Relaxed structures: PdZnAl4

In PdZnAl4, one Zn atom in 4 was replaced by Ga, Cd or Sn. All runs used one cell of 24 atoms, in which the atoms and the lattice relaxed.

PdZnAl4 (I422), relaxed in PBE (VASP):
{"group": "I422", "cell": {"a": 6.216, "c": 5.055}, "sites": [["Al", "8j", 0.1534, 0.3466, 0.25], ["Pd", "2b", 0, 0, 0.5], ["Zn", "2a", 0, 0, 0]]}

Ga substituting for Zn in PdZnAl4 (I422), 1 in 4, relaxed in PBE (VASP):
{"group": "I422", "cell": {"a": 8.802, "c": 10.138}, "sites": [["Al", "16k", 0.0956, 0.2497, 0.3749], ["Al", "16k", 0.0992, 0.2532, 0.8736], ["Ga", "2a", 0, 0, 0], ["Pd", "4c", 0, 0.5, 0], ["Pd", "4e", 0, 0, 0.2488], ["Zn", "2b", 0, 0, 0.5], ["Zn", "4d", 0, 0.5, 0.25]]}

Cd substituting for Zn in PdZnAl4 (I422), 1 in 4, relaxed in PBE (VASP):
{"group": "I422", "cell": {"a": 8.83, "c": 10.267}, "sites": [["Al", "16k", 0.0961, 0.2515, 0.3767], ["Al", "16k", 0.0995, 0.2554, 0.8664], ["Cd", "2a", 0, 0, 0], ["Pd", "4c", 0, 0.5, 0], ["Pd", "4e", 0, 0, 0.2569], ["Zn", "2b", 0, 0, 0.5], ["Zn", "4d", 0, 0.5, 0.25]]}

Sn substituting for Zn in PdZnAl4 (I422), 1 in 4, relaxed in PBE (VASP):
{"group": "I422", "cell": {"a": 8.844, "c": 10.34}, "sites": [["Al", "16k", 0.0945, 0.251, 0.3771], ["Al", "16k", 0.1033, 0.2608, 0.866], ["Pd", "4c", 0, 0.5, 0], ["Pd", "4e", 0, 0, 0.2558], ["Sn", "2a", 0, 0, 0], ["Zn", "2b", 0, 0, 0.5], ["Zn", "4d", 0, 0.5, 0.25]]}
